Cs4H4SeS3 (Cm)

Cs4H4SeS3 was modelled from RbHS (P21/m) by replacing Rb by Cs, then replacing 25% of the S by Se in an ordered pattern.

Method
Structure relaxed by r2SCAN in our DFT code. Also run on that structure: the hybrid HSE06 (VASP). Relaxed separately: PBEsol (our DFT code).

Computing times, on virtual CPUs of a shared AMD EPYC server
Method | k-points | One run
r2SCAN (our DFT code) | 4×4×4 | 93 s on 1 CPU
PBEsol (our DFT code) | 4×4×4 | 53 s on 1 CPU
r2SCAN+D3(BJ)-ATM (our DFT code) | 4×4×4 | 63 s on 1 CPU
HSE06 (VASP) | 2×2×2 | not given
One run is the wall time to compute the 12-atom cell from scratch, at fixed geometry with those k-points, plus any analysis of its bands, orbitals and charges, which differs between methods.

The formation energy's elemental references include the S8 molecule.

Structure
Monoclinic, Cm (No. 8), with a = 9.796 Å, b = 10.934 Å, c = 7.903 Å, β = 115.0°
H 2a (0.682, 0, 0.091), 2a (0.187, 0, 0.109), 4b (0.068, 0.2545, 0.895)
Se 2a (0.628, 0, 0.238)
S 2a (0.132, 0, 0.239), 4b (0.119, 0.2507, 0.762)
Cs 2a (0.862, 0, 0.753), 2a (0.352, 0, 0.732), 4b (0.391, 0.2521, 0.262)

Properties
Band gap (eV): r2SCAN gives 3.50, HSE06 gives 4.05, PBEsol gives 2.94
Formation energy (eV/atom): r2SCAN gives −0.914, PBEsol gives −0.791
Volume per atom (Å³): r2SCAN gives 31.97, PBEsol gives 30.26
Harmonic-mean electron mass (m_e): r2SCAN gives 0.413, PBEsol gives 0.380
Mean electronic permittivity: r2SCAN gives 2.73, PBEsol gives 3.04

In r2SCAN the gap is direct in this ordered cell; the valence edge is mainly Se p and S p.

Stability
At 0 K, r2SCAN finds a vibration that is very soft or unstable.